Relaxed structures: LaMnZn2

In LaMnZn2, every Mn atom was replaced by V, Fe or Re. Each began in the structure of LaMnZn2, and the atoms and the lattice relaxed within its symmetry.

LaVZn2 (P4/mmm), held on the lattice of LaMnZn2, spin-polarized, relaxed in PBEsol (VASP):
{"group": "P4/mmm", "cell": {"a": 3.208, "c": 7.143}, "sites": [["La", "1b", 0, 0, 0.5], ["V", "1a", 0, 0, 0], ["Zn", "2h", 0.5, 0.5, 0.1855]]}
